Relaxed structures: FeIr3

In FeIr3, one Ir atom in 24 (site 2 of 2) was replaced by Sb, Pb or Bi. All runs used one cell of 32 atoms, in which the atoms and the lattice relaxed.

Sb substituting for Ir (site 2 of 2) in FeIr3 (P4/mmm), 1 in 24, spin-polarized, relaxed in PBEsol:
{"group": "I4/mmm", "cell": {"a": 7.589, "c": 15.061}, "sites": [["Fe", "8f", 0.25, 0.25, 0.25], ["Fe", "8h", 0.2408, 0.2408, 0], ["Ir", "2a", 0, 0, 0], ["Ir", "4c", 0, 0.5, 0], ["Ir", "4d", 0, 0.5, 0.25], ["Ir", "4e", 0, 0, 0.2511], ["Ir", "16n", 0, 0.2499, 0.1254], ["Ir", "16n", 0, 0.2532, 0.373], ["Sb", "2b", 0, 0, 0.5]]}

Sb substituting for Ir (site 2 of 2) in FeIr3 (P4/mmm), 1 in 24, spin-polarized, relaxed in r2SCAN:
{"group": "I4/mmm", "cell": {"a": 7.717, "c": 15.031}, "sites": [["Fe", "8f", 0.25, 0.25, 0.25], ["Fe", "8h", 0.2402, 0.2402, 0.5], ["Ir", "2b", 0, 0, 0.5], ["Ir", "4c", 0, 0.5, 0], ["Ir", "4d", 0, 0.5, 0.25], ["Ir", "4e", 0, 0, 0.2486], ["Ir", "16n", 0, 0.2497, 0.3744], ["Ir", "16n", 0, 0.2531, 0.1266], ["Sb", "2a", 0, 0, 0]]}

Pb substituting for Ir (site 2 of 2) in FeIr3 (P4/mmm), 1 in 24, spin-polarized, relaxed in PBEsol:
{"group": "I4/mmm", "cell": {"a": 7.595, "c": 15.128}, "sites": [["Fe", "8f", 0.25, 0.25, 0.25], ["Fe", "8h", 0.2397, 0.2397, 0], ["Ir", "2a", 0, 0, 0], ["Ir", "4c", 0, 0.5, 0], ["Ir", "4d", 0, 0.5, 0.25], ["Ir", "4e", 0, 0, 0.2509], ["Ir", "16n", 0, 0.2497, 0.125], ["Ir", "16n", 0, 0.255, 0.371], ["Pb", "2b", 0, 0, 0.5]]}

Pb substituting for Ir (site 2 of 2) in FeIr3 (P4/mmm), 1 in 24, spin-polarized, relaxed in r2SCAN:
{"group": "I4/mmm", "cell": {"a": 7.715, "c": 15.117}, "sites": [["Fe", "8f", 0.25, 0.25, 0.25], ["Fe", "8h", 0.2397, 0.2397, 0], ["Ir", "2a", 0, 0, 0], ["Ir", "4c", 0, 0.5, 0], ["Ir", "4d", 0, 0.5, 0.25], ["Ir", "4e", 0, 0, 0.2517], ["Ir", "16n", 0, 0.2493, 0.1252], ["Ir", "16n", 0, 0.2555, 0.3713], ["Pb", "2b", 0, 0, 0.5]]}

Bi substituting for Ir (site 2 of 2) in FeIr3 (P4/mmm), 1 in 24, spin-polarized, relaxed in PBEsol:
{"group": "I4/mmm", "cell": {"a": 7.607, "c": 15.121}, "sites": [["Bi", "2a", 0, 0, 0], ["Fe", "8f", 0.25, 0.25, 0.25], ["Fe", "8h", 0.2388, 0.2388, 0.5], ["Ir", "2b", 0, 0, 0.5], ["Ir", "4c", 0, 0.5, 0], ["Ir", "4d", 0, 0.5, 0.25], ["Ir", "4e", 0, 0, 0.2488], ["Ir", "16n", 0, 0.2496, 0.3748], ["Ir", "16n", 0, 0.2554, 0.1291]]}

Bi substituting for Ir (site 2 of 2) in FeIr3 (P4/mmm), 1 in 24, spin-polarized, relaxed in r2SCAN:
{"group": "I4/mmm", "cell": {"a": 7.73, "c": 15.105}, "sites": [["Bi", "2b", 0, 0, 0.5], ["Fe", "8f", 0.25, 0.25, 0.25], ["Fe", "8h", 0.2381, 0.2381, 0], ["Ir", "2a", 0, 0, 0], ["Ir", "4c", 0, 0.5, 0], ["Ir", "4d", 0, 0.5, 0.25], ["Ir", "4e", 0, 0, 0.2518], ["Ir", "16n", 0, 0.2492, 0.1254], ["Ir", "16n", 0, 0.2558, 0.3712]]}
